Relaxed structures: Zr8N2O3

Films of Zr8N2O3 with (110) faces were cut to different thicknesses. Each has the bulk's composition, and bare surfaces. Indices refer to the conventional cell of the ordered crystal (C2/m). The in-plane lattice was held at the bulk's, and all atoms relaxed.

The (110) surface of Zr8N2O3 (C2/m), 5.5 Å film, relaxed in r2SCAN:
13
Lattice="5.6636 -0.0086 0 -0.0201 6.1748 0 0 0 17.1195" pbc="T T F"
Zr 4.581 3.722 6.709
Zr 3.777 0.525 6.815
N 5.596 5.638 7.129
O 2.855 2.534 7.243
Zr 0.868 1.402 7.767
Zr 1.781 4.595 7.766
O -0.005 3.412 8.56
Zr 3.872 2.22 9.353
Zr 4.785 5.414 9.353
O 2.799 4.281 9.876
N 0.057 1.177 9.99
Zr 1.897 0.116 10.304
Zr 1.072 3.093 10.411

The (110) surface of Zr8N2O3 (C2/m), 5.5 Å film, relaxed in PBEsol:
13
Lattice="5.6032 0.0014 0 -0.0091 6.1248 0 0 0 17.1195" pbc="T T F"
Zr 4.543 3.686 6.726
Zr 3.746 0.52 6.817
N 5.563 5.596 7.137
O 2.812 2.499 7.221
Zr 0.869 1.391 7.787
Zr 1.78 4.535 7.797
O 0.001 3.385 8.56
Zr 3.825 2.236 9.323
Zr 4.735 5.379 9.333
O 2.792 4.272 9.899
N 0.042 1.174 9.982
Zr 1.868 0.126 10.303
Zr 1.061 3.085 10.393

The (110) surface of Zr8N2O3 (C2/m), 11.0 Å film, relaxed in r2SCAN:
26
Lattice="5.6636 -0.0086 0 -0.0201 6.1748 0 0 0 22.5971" pbc="T T F"
Zr 4.568 3.754 6.645
Zr 3.772 0.541 6.735
N 5.606 5.646 7.091
O 2.825 2.556 7.239
Zr 0.827 1.382 7.839
Zr 1.796 4.605 7.806
O 5.639 3.391 8.504
Zr 3.816 2.222 9.319
Zr 4.729 5.383 9.281
O 2.789 4.245 9.885
N 5.657 1.123 9.969
Zr 1.881 0.103 10.552
Zr 0.894 3.132 10.589
Zr 4.774 0.921 12.008
Zr 3.787 3.95 12.045
N 0.011 2.931 12.628
O 2.859 5.983 12.712
Zr 1.852 1.831 13.278
Zr 0.919 4.845 13.317
O 0.029 0.662 14.093
Zr 4.841 2.671 14.758
Zr 3.852 5.623 14.791
O 2.843 1.498 15.358
N 0.042 4.583 15.506
Zr 1.896 3.512 15.862
Zr 1.1 0.3 15.952

The (110) surface of Zr8N2O3 (C2/m), 11.0 Å film, relaxed in PBEsol:
26
Lattice="5.6032 0.0014 0 -0.0091 6.1248 0 0 0 22.5971" pbc="T T F"
Zr 3.775 0.526 6.747
Zr 4.536 3.692 6.708
N -0.002 5.592 7.114
O 2.769 2.482 7.209
Zr 1.803 4.532 7.847
Zr 0.852 1.373 7.875
O 0.02 3.371 8.559
Zr 3.803 2.236 9.298
Zr 4.695 5.343 9.288
O 2.772 4.22 9.908
N 0.007 1.119 9.973
Zr 1.869 0.091 10.576
Zr 0.901 3.104 10.605
Zr 4.714 0.926 11.993
Zr 3.746 3.939 12.021
N 0.005 2.91 12.624
O 2.833 5.936 12.689
Zr 1.812 1.794 13.299
Zr 0.911 4.812 13.309
O 5.594 0.66 14.039
Zr 4.763 2.657 14.722
Zr 3.802 5.623 14.75
O 2.846 1.549 15.388
N 0.005 4.562 15.483
Zr 1.078 0.338 15.889
Zr 1.84 3.504 15.85

The (110) surface of Zr8N2O3 (C2/m), 16.4 Å film, relaxed in r2SCAN:
39
Lattice="5.6636 -0.0086 0 -0.0201 6.1748 0 0 0 28.0747" pbc="T T F"
Zr 4.564 3.753 6.627
Zr 3.763 0.548 6.7
N 5.594 5.646 7.068
O 2.811 2.555 7.22
Zr 0.819 1.383 7.814
Zr 1.792 4.611 7.784
O 5.639 3.398 8.491
Zr 3.808 2.223 9.291
Zr 4.719 5.384 9.251
N 5.644 1.12 9.938
O 2.775 4.241 9.87
Zr 1.863 0.106 10.547
Zr 0.889 3.115 10.586
Zr 4.768 0.932 11.977
Zr 3.777 3.96 12.012
N 0.009 2.946 12.61
O 2.816 5.983 12.688
Zr 1.842 1.817 13.305
Zr 0.888 4.828 13.368
O 0.01 0.65 14.037
Zr 4.775 2.637 14.706
Zr 3.821 5.648 14.769
O 2.847 1.483 15.386
N -0.01 4.528 15.465
Zr 0.915 0.358 16.098
Zr 1.886 3.505 16.063
Zr 3.82 1.185 17.528
Zr 4.774 4.35 17.489
N 0.039 0.171 18.137
O 2.888 3.224 18.205
Zr 0.944 2.082 18.824
Zr 1.855 5.242 18.784
O 0.023 4.068 19.584
Zr 3.871 2.854 20.29
Zr 4.844 6.082 20.26
O 2.852 4.91 20.854
N 0.069 1.819 21.007
Zr 1.92 0.743 21.374
Zr 1.099 3.713 21.448

The (110) surface of Zr8N2O3 (C2/m), 16.4 Å film, relaxed in PBEsol:
39
Lattice="5.6032 0.0014 0 -0.0091 6.1248 0 0 0 28.0747" pbc="T T F"
Zr 3.775 0.525 6.741
Zr 4.541 3.69 6.708
N -0.002 5.592 7.107
O 2.771 2.475 7.21
Zr 1.806 4.532 7.841
Zr 0.856 1.373 7.871
O 0.027 3.374 8.561
Zr 3.808 2.24 9.297
Zr 4.694 5.342 9.278
O 2.77 4.215 9.909
N 0.005 1.115 9.964
Zr 1.863 0.089 10.586
Zr 0.906 3.086 10.618
Zr 4.717 0.929 11.987
Zr 3.753 3.948 12.011
N 0.019 2.919 12.625
O 2.801 5.931 12.683
Zr 1.818 1.782 13.333
Zr 0.897 4.794 13.377
O 0.011 0.644 14.037
Zr 4.718 2.621 14.698
Zr 3.798 5.633 14.742
O 2.815 1.484 15.392
N -0.006 4.495 15.45
Zr 0.908 0.361 16.088
Zr 1.863 3.467 16.064
Zr 3.761 1.202 17.489
Zr 4.709 4.329 17.457
N 0.016 0.174 18.111
O 2.846 3.2 18.166
Zr 0.921 2.073 18.797
Zr 1.808 5.176 18.777
O 5.588 4.041 19.513
Zr 3.809 2.883 20.234
Zr 4.759 6.042 20.204
O 2.845 4.94 20.865
N 0.014 1.822 20.967
Zr 1.85 0.765 21.333
Zr 1.074 3.725 21.366
